Relaxed structures: PtS2

In PtS2, every S atom was replaced by Se or Te. Each began in the structure of PtS2, and the atoms and the lattice relaxed within its symmetry.

PtS2 (Fd-3m), relaxed in r2SCAN (our DFT code):
{"group": "Fd-3m", "origin": 2, "cell": {"a": 10.0}, "sites": [["Pt", "16c", 0, 0, 0], ["S", "32e", 0.0115, 0.0115, 0.2385]]}

PtS2 (Fd-3m), relaxed in PBEsol (our DFT code):
{"group": "Fd-3m", "origin": 2, "cell": {"a": 9.966}, "sites": [["Pt", "16c", 0, 0, 0], ["S", "32e", 0.0121, 0.0121, 0.2379]]}

PtS2 (Fd-3m), relaxed in MS-B86bl (VASP):
{"group": "Fd-3m", "origin": 2, "cell": {"a": 10.061}, "sites": [["Pt", "16c", 0, 0, 0], ["S", "32e", 0.0137, 0.0137, 0.2363]]}

PtSe2 (Fd-3m), relaxed in r2SCAN (our DFT code):
{"group": "Fd-3m", "origin": 2, "cell": {"a": 10.465}, "sites": [["Pt", "16c", 0, 0, 0], ["Se", "32e", 0.0103, 0.0103, 0.2397]]}

PtSe2 (Fd-3m), relaxed in PBEsol (our DFT code):
{"group": "Fd-3m", "origin": 2, "cell": {"a": 10.417}, "sites": [["Pt", "16c", 0, 0, 0], ["Se", "32e", 0.0105, 0.0105, 0.2395]]}

PtSe2 (Fd-3m), relaxed in MS-B86bl (VASP):
{"group": "Fd-3m", "origin": 2, "cell": {"a": 10.539}, "sites": [["Pt", "16c", 0, 0, 0], ["Se", "32e", 0.0129, 0.0129, 0.2371]]}

PtTe2 (Fd-3m), relaxed in r2SCAN (our DFT code):
{"group": "Fd-3m", "origin": 2, "cell": {"a": 11.243}, "sites": [["Pt", "16c", 0, 0, 0], ["Te", "32e", 0.011, 0.011, 0.239]]}

PtTe2 (Fd-3m), relaxed in PBEsol (our DFT code):
{"group": "Fd-3m", "origin": 2, "cell": {"a": 11.109}, "sites": [["Pt", "16c", 0, 0, 0], ["Te", "32e", 0.0097, 0.0097, 0.2403]]}

PtTe2 (Fd-3m), relaxed in MS-B86bl (VASP):
{"group": "Fd-3m", "origin": 2, "cell": {"a": 11.284}, "sites": [["Pt", "16c", 0, 0, 0], ["Te", "32e", 0.0134, 0.0134, 0.2366]]}

PtSe2 (Fd-3m), held on the lattice of PtS2, relaxed in r2SCAN (our DFT code):
{"group": "Fd-3m", "origin": 2, "cell": {"a": 10.0}, "sites": [["Pt", "16c", 0, 0, 0], ["Se", "32e", 0.0024, 0.0024, 0.2476]]}

PtSe2 (Fd-3m), held on the lattice of PtS2, relaxed in PBEsol (our DFT code):
{"group": "Fd-3m", "origin": 2, "cell": {"a": 9.966}, "sites": [["Pt", "16c", 0, 0, 0], ["Se", "32e", 0.0021, 0.0021, 0.2479]]}

PtSe2 (Fd-3m), held on the lattice of PtS2, relaxed in MS-B86bl (VASP):
{"group": "Fd-3m", "origin": 2, "cell": {"a": 10.061}, "sites": [["Pt", "16c", 0, 0, 0], ["Se", "32e", 0.0048, 0.0048, 0.2452]]}
